Relaxed structures: MgCdGe2As4

In MgCdGe2As4, every Mg atom was replaced by Ca, Zn, Sr or Sn. Each began in the structure of MgCdGe2As4, and the atoms and the lattice relaxed within its symmetry.

MgCdGe2As4 (P1), relaxed in r2SCAN:
24
Lattice="-2.9877 -2.9875 -5.6022 -2.9832 -2.9832 5.5975 -11.9375 5.9663 -0.0025" pbc="T T T"
As -4.453 -1.339 -4.22
As -13.442 1.324 -4.211
Cd -5.965 -2.989 -2.793
Ge -8.963 -0.003 -2.804
Mg -11.967 2.967 -2.816
As -7.634 -1.478 -1.384
As -1.645 -1.504 -1.408
As -16.254 1.463 -1.369
As -10.289 1.52 -1.435
Ge -8.954 -2.995 -0.002
Ge -2.988 -2.974 -0.001
Cd -11.939 0.035 0.007
Mg -5.975 -0.004 -0.012
Ge -8.956 2.986 -0.007
Mg -11.949 5.942 -0.006
As -10.445 -1.658 1.396
As -4.497 -1.64 1.377
As -13.467 1.662 1.434
As -7.438 1.656 1.365
Ge -5.956 -2.99 2.793
Cd -8.921 -0.003 2.797
Ge -11.937 2.984 2.8
As -7.287 -1.524 4.22
As -10.597 1.495 4.197

CaCdGe2As4 (P1), relaxed in PBEsol:
24
Lattice="-2.9998 -3.0113 -4.6594 -2.9913 -2.993 4.646 -13.418 7.4379 -0.0004" pbc="T T T"
Ca -3.005 -2.904 -3.837
As -14.499 2.449 -3.612
Cd -6.227 -2.85 -2.393
Ge -9.576 0.673 -2.304
Ca -13.138 4.226 -1.459
As -11.054 2.338 -1.382
As -17.723 2.793 -1.382
As -1.831 -1.298 -1.272
As -8.073 -0.982 -1.294
Ge -9.591 -2.419 -0.085
Cd -12.967 0.964 -0.101
Ge -16.355 4.307 -0.083
Ge -9.91 3.988 -0.006
As -7.941 -3.882 0.91
As -4.626 -1.694 0.908
As -11.223 -0.909 0.927
Ca -6.451 0.417 0.884
As -8.231 2.574 0.954
As -14.736 2.8 0.996
Ge -13.173 4.162 2.247
Ge -6.354 -2.701 2.34
Cd -9.687 0.751 2.262
As -11.65 2.476 3.213
As -7.884 -1.078 3.396

ZnCdGe2As4 (P1), relaxed in r2SCAN:
24
Lattice="-2.9069 -2.9069 -5.6407 -2.9103 -2.9103 5.6441 -11.637 5.8197 0.0017" pbc="T T T"
As -4.248 -1.425 -4.283
As -13.099 1.426 -4.212
Cd -5.834 -2.884 -2.8
Ge -8.759 0.016 -2.832
Zn -11.675 2.925 -2.829
As -10.132 1.546 -1.495
As -13.087 4.34 -1.395
As -7.406 -1.374 -1.343
As -15.926 1.415 -1.323
Ge -8.679 -2.977 0.012
Ge -2.927 -2.873 0.011
Cd -11.642 0.048 0.032
Zn -5.842 0.008 -0.013
Ge -8.758 2.944 -0.025
Zn -11.601 5.771 0
As -7.232 1.558 1.32
As -10.152 -1.635 1.403
As -4.45 -1.502 1.353
As -13.189 1.586 1.498
Ge -5.757 -2.959 2.812
Cd -8.665 -0.029 2.829
Ge -11.667 2.945 2.841
As -10.316 1.47 4.211
As -7.137 -1.579 4.288

ZnCdGe2As4 (P1), relaxed in PBEsol:
24
Lattice="-2.8945 -2.8944 -5.6376 -2.8971 -2.8971 5.6402 -11.5838 5.7921 0.0012" pbc="T T T"
As -4.229 -1.436 -4.28
As -13.04 1.431 -4.212
Cd -5.807 -2.871 -2.798
Ge -8.722 0.016 -2.83
Zn -11.625 2.908 -2.831
As -10.103 1.538 -1.493
As -13.013 4.319 -1.395
As -7.358 -1.368 -1.344
As -15.87 1.407 -1.323
Ge -8.64 -2.965 0.011
Ge -2.914 -2.858 0.011
Cd -11.59 0.048 0.033
Zn -5.816 0.008 -0.014
Ge -8.718 2.928 -0.025
Zn -11.549 5.74 -0.003
As -7.199 1.534 1.319
As -10.107 -1.61 1.402
As -4.428 -1.478 1.354
As -13.13 1.561 1.497
Ge -5.729 -2.946 2.809
Cd -8.624 -0.03 2.827
Ge -11.612 2.93 2.838
As -10.249 1.461 4.209
As -7.121 -1.572 4.284

SrCdGe2As4 (P1), relaxed in PBEsol:
24
Lattice="-3.6149 -3.5207 -4.5243 -3.4467 -3.5473 4.4435 -12.9998 5.9397 -0.2054" pbc="T T T"
As -11.872 -1.517 -2.896
As -5.794 -1.427 -2.914
Ge -9.67 -0.564 -2.34
Sr -13.043 2.317 -2.087
As -17.996 0.623 -1.492
As -8.451 -2.522 -1.444
As -2.482 -1.738 -0.918
Cd -13.215 -0.901 -0.603
As -10.693 0.789 -0.595
Ge -10.276 -3.79 -0.35
Ge -16.549 2.156 -0.329
Ge -9.68 2.968 -0.084
Sr -6.789 -0.317 0.124
As -14.672 0.931 0.713
As -11.644 4.11 0.684
As -11.774 -2.417 0.982
As -5.109 -2.625 1.3
Cd -3.136 -0.562 1.55
Cd -10.099 -0.412 1.796
Ge -13.09 2.505 1.787
Ge -7.157 -3.745 2.066
As -8.249 -1.817 3.136
As -11.766 1.089 3.267
Sr -3.832 -3.166 4.218

SnCdGe2As4 (P1), relaxed in PBEsol:
24
Lattice="-2.6253 -3.6123 -6.4192 -2.6267 -2.6217 5.8887 -10.4626 6.1846 0.5227" pbc="T T T"
As -3.556 -1.785 -4.74
As -11.7 0.857 -4.576
Cd -5.09 -3.253 -3.181
Ge -7.986 -0.274 -3.176
Sn -10.818 2.789 -2.791
As -1.46 -1.685 -1.554
As -6.517 -1.613 -1.647
As -13.882 1.225 -1.549
As -9.028 1.312 -1.496
Ge -3.15 -3.029 -0.159
Ge -7.815 -3.029 -0.067
Cd -10.747 -0.105 -0.077
Sn -5.207 0.101 0.046
Ge -8.037 3.026 0.039
As -9.077 -1.52 1.43
As -11.914 1.733 1.543
As -6.564 1.768 1.598
As -3.728 -1.388 1.664
Ge -5.403 -2.758 2.875
Cd -7.875 0.076 3.144
Ge -10.677 3.103 3.191
As -6.063 -1.053 4.649
As -9.168 1.804 4.613
Sn -2.652 -2.584 5.757
